Relaxed structures: Ni2Al3

Films of Ni2Al3 were cut with (0001) or (10-10) faces. Each has the bulk's composition, and bare surfaces. The in-plane lattice was held at the bulk's, and all atoms relaxed.

The (0001) surface of Ni2Al3 (P-3m1), 14.8 Å film, relaxed in PBE (VASP):
15
Lattice="4.0364 0 0 -2.0182 3.4956 0 0 0 26.3155" pbc="T T F"
Al 2.018 1.165 6.565
Ni 0 2.33 7.48
Al 0 0 8.187
Ni 2.018 1.165 8.999
Al 0 2.33 9.955
Al 2.018 1.165 11.431
Ni 0 2.33 12.442
Al 0 0 13.158
Ni 2.018 1.165 13.874
Al 0 2.33 14.885
Al 2.018 1.165 16.361
Ni 0 2.33 17.316
Al 0 0 18.128
Ni 2.018 1.165 18.835
Al 0 2.33 19.751
